Relaxed structures: VRhSb

In VRhSb at 2.5 GPa, every Rh atom was replaced by Ni or Ir. Each began in the structure of VRhSb, and the atoms and the lattice relaxed at 2.5 GPa within its symmetry.

VRhSb (F-43m), at 2.5 GPa, spin-polarized, relaxed in r2SCAN+rVV10 (our DFT code):
{"group": "F-43m", "cell": {"a": 5.996}, "sites": [["Rh", "4c", 0.25, 0.25, 0.25], ["Sb", "4b", 0, 0, 0.5], ["V", "4a", 0, 0, 0]]}

VNiSb (F-43m), at 2.5 GPa, spin-polarized, relaxed in r2SCAN (our DFT code):
{"group": "F-43m", "cell": {"a": 5.83}, "sites": [["Ni", "4c", 0.25, 0.25, 0.25], ["Sb", "4b", 0, 0, 0.5], ["V", "4a", 0, 0, 0]]}

VNiSb (F-43m), at 2.5 GPa, spin-polarized, relaxed in PBEsol (VASP):
{"group": "F-43m", "cell": {"a": 5.783}, "sites": [["Ni", "4c", 0.25, 0.25, 0.25], ["Sb", "4b", 0, 0, 0.5], ["V", "4a", 0, 0, 0]]}

VNiSb (F-43m), at 2.5 GPa, spin-polarized, relaxed in LDA (our DFT code):
{"group": "F-43m", "cell": {"a": 5.724}, "sites": [["Ni", "4c", 0.25, 0.25, 0.25], ["Sb", "4b", 0, 0, 0.5], ["V", "4a", 0, 0, 0]]}

VNiSb (F-43m), at 2.5 GPa, spin-polarized, relaxed in r2SCAN+rVV10 (our DFT code):
{"group": "F-43m", "cell": {"a": 5.81}, "sites": [["Ni", "4c", 0.25, 0.25, 0.25], ["Sb", "4b", 0, 0, 0.5], ["V", "4a", 0, 0, 0]]}

VNiSb (F-43m), at 2.5 GPa, spin-polarized, relaxed in HSE06 (our DFT code):
{"group": "F-43m", "cell": {"a": 5.872}, "sites": [["Ni", "4c", 0.25, 0.25, 0.25], ["Sb", "4b", 0, 0, 0.5], ["V", "4a", 0, 0, 0]]}

VIrSb (F-43m), at 2.5 GPa, spin-polarized, relaxed in r2SCAN (our DFT code):
{"group": "F-43m", "cell": {"a": 6.047}, "sites": [["Ir", "4c", 0.25, 0.25, 0.25], ["Sb", "4b", 0, 0, 0.5], ["V", "4a", 0, 0, 0]]}

VIrSb (F-43m), at 2.5 GPa, spin-polarized, relaxed in PBEsol (VASP):
{"group": "F-43m", "cell": {"a": 6.014}, "sites": [["Ir", "4c", 0.25, 0.25, 0.25], ["Sb", "4b", 0, 0, 0.5], ["V", "4a", 0, 0, 0]]}

VIrSb (F-43m), at 2.5 GPa, spin-polarized, relaxed in LDA (our DFT code):
{"group": "F-43m", "cell": {"a": 5.97}, "sites": [["Ir", "4c", 0.25, 0.25, 0.25], ["Sb", "4b", 0, 0, 0.5], ["V", "4a", 0, 0, 0]]}

VIrSb (F-43m), at 2.5 GPa, spin-polarized, relaxed in r2SCAN+rVV10 (our DFT code):
{"group": "F-43m", "cell": {"a": 6.03}, "sites": [["Ir", "4c", 0.25, 0.25, 0.25], ["Sb", "4b", 0, 0, 0.5], ["V", "4a", 0, 0, 0]]}

VIrSb (F-43m), at 2.5 GPa, spin-polarized, relaxed in HSE06 (our DFT code):
{"group": "F-43m", "cell": {"a": 6.032}, "sites": [["Ir", "4c", 0.25, 0.25, 0.25], ["Sb", "4b", 0, 0, 0.5], ["V", "4a", 0, 0, 0]]}
